Relaxed structures: NbSi5C6

One point defect at a time was put into NbSi5C6: C vacancy (site 2 of 6); Si vacancy (site 5 of 5). The perfect cell has 48 atoms. Its lattice was held, and the atoms relaxed.

A neutral C vacancy (site 2 of 6) in NbSi5C6 (P3m1), 48-atom cell, relaxed in PBE (GPAW):
{"group": "P3m1", "cell": {"a": 6.267, "c": 15.744}, "sites": [["C", "1a", 0, 0, 0.8652], ["C", "1b", "1/3", "2/3", 0.2283], ["C", "1b", "1/3", "2/3", 0.5454], ["C", "1c", "2/3", "1/3", 0.0267], ["C", "1c", "2/3", "1/3", 0.7048], ["C", "3d", 0.0021, 0.5011, 0.3856], ["C", "3d", 0.1666, 0.3332, 0.0252], ["C", "3d", 0.1666, 0.3333, 0.7055], ["C", "3d", 0.3248, 0.1624, 0.2246], ["C", "3d", 0.3334, 0.1667, 0.5446], ["C", "3d", 0.5002, 0.0003, 0.8654], ["Nb", "1c", "2/3", "1/3", 0.1665], ["Nb", "3d", 0.1711, 0.3423, 0.1625], ["Si", "1a", 0, 0, 0.504], ["Si", "1a", 0, 0, 0.9877], ["Si", "1b", "1/3", "2/3", 0.3458], ["Si", "1b", "1/3", "2/3", 0.6669], ["Si", "1c", "2/3", "1/3", 0.8271], ["Si", "3d", 0.1668, 0.3336, 0.8274], ["Si", "3d", 0.3321, 0.166, 0.6667], ["Si", "3d", 0.349, 0.1745, 0.3417], ["Si", "3d", 0.5001, 0.0002, 0.5063], ["Si", "3d", 0.5005, 0.0009, 0.9885]]}

A neutral Si vacancy (site 5 of 5) in NbSi5C6 (P3m1), 48-atom cell, relaxed in PBE (GPAW):
{"group": "P3m1", "cell": {"a": 6.267, "c": 15.744}, "sites": [["C", "1a", 0, 0, 0.0281], ["C", "1a", 0, 0, 0.7056], ["C", "1b", "1/3", "2/3", 0.3833], ["C", "1b", "1/3", "2/3", 0.858], ["C", "1c", "2/3", "1/3", 0.2215], ["C", "1c", "2/3", "1/3", 0.5443], ["C", "3d", 0.1652, 0.3305, 0.2241], ["C", "3d", 0.1666, 0.3332, 0.5447], ["C", "3d", 0.3328, 0.1664, 0.8662], ["C", "3d", 0.3339, 0.1669, 0.3831], ["C", "3d", 0.5007, 0.0015, 0.7054], ["C", "3d", 0.5171, 0.0341, 0.0331], ["Nb", "1a", 0, 0, 0.1676], ["Nb", "3d", 0.0025, 0.5013, 0.159], ["Si", "1a", 0, 0, 0.8271], ["Si", "1b", "1/3", "2/3", 0.5057], ["Si", "1c", "2/3", "1/3", 0.3429], ["Si", "1c", "2/3", "1/3", 0.6664], ["Si", "3d", 0.0027, 0.5013, 0.8287], ["Si", "3d", 0.1665, 0.3331, 0.3447], ["Si", "3d", 0.167, 0.334, 0.667], ["Si", "3d", 0.3287, 0.1643, 0.9873], ["Si", "3d", 0.3338, 0.1669, 0.5054]]}
